Relaxed structures: MnFePtNi

In MnFePtNi, every Mn atom was replaced by Ti or Co. Each began in the structure of MnFePtNi, and the atoms and the lattice relaxed within its symmetry.

MnFePtNi (P4mm), spin-polarized, not the ground state, unstable to distortion according to a learned potential, relaxed in r2SCAN (VASP):
{"group": "P4mm", "cell": {"a": 3.055, "c": 5.752}, "sites": [["Fe", "1a", 0, 0, 0.4812], ["Mn", "1a", 0, 0, 0.0163], ["Ni", "1b", 0.5, 0.5, 0.263], ["Pt", "1b", 0.5, 0.5, 0.7394]]}

TiFePtNi (P4mm), spin-polarized, unstable to distortion according to a learned potential, relaxed in PBEsol (VASP):
{"group": "P4mm", "cell": {"a": 3.173, "c": 5.221}, "sites": [["Fe", "1a", 0, 0, 0.4746], ["Ni", "1b", 0.5, 0.5, 0.2601], ["Pt", "1b", 0.5, 0.5, 0.7467], ["Ti", "1a", 0, 0, 0.0186]]}

CoFePtNi (P4mm), spin-polarized, unstable to distortion according to a learned potential, relaxed in r2SCAN (VASP):
{"group": "P4mm", "cell": {"a": 3.078, "c": 5.296}, "sites": [["Co", "1a", 0, 0, 0.0324], ["Fe", "1a", 0, 0, 0.4737], ["Ni", "1b", 0.5, 0.5, 0.2423], ["Pt", "1b", 0.5, 0.5, 0.7515]]}

CoFePtNi (P4mm), spin-polarized, unstable to distortion according to a learned potential, relaxed in PBEsol (VASP):
{"group": "P4mm", "cell": {"a": 3.024, "c": 5.283}, "sites": [["Co", "1a", 0, 0, 0.0315], ["Fe", "1a", 0, 0, 0.4707], ["Ni", "1b", 0.5, 0.5, 0.2465], ["Pt", "1b", 0.5, 0.5, 0.7513]]}

TiFePtNi (P4mm), held on the lattice of MnFePtNi, spin-polarized, relaxed in r2SCAN (VASP):
{"group": "P4mm", "cell": {"a": 3.055, "c": 5.751}, "sites": [["Fe", "1a", 0, 0, 0.4686], ["Ni", "1b", 0.5, 0.5, 0.2671], ["Pt", "1b", 0.5, 0.5, 0.7445], ["Ti", "1a", 0, 0, 0.0198]]}

TiFePtNi (P4mm), held on the lattice of MnFePtNi, spin-polarized, relaxed in PBEsol (VASP):
{"group": "P4mm", "cell": {"a": 3.046, "c": 5.502}, "sites": [["Fe", "1a", 0, 0, 0.4688], ["Ni", "1b", 0.5, 0.5, 0.2618], ["Pt", "1b", 0.5, 0.5, 0.7453], ["Ti", "1a", 0, 0, 0.024]]}
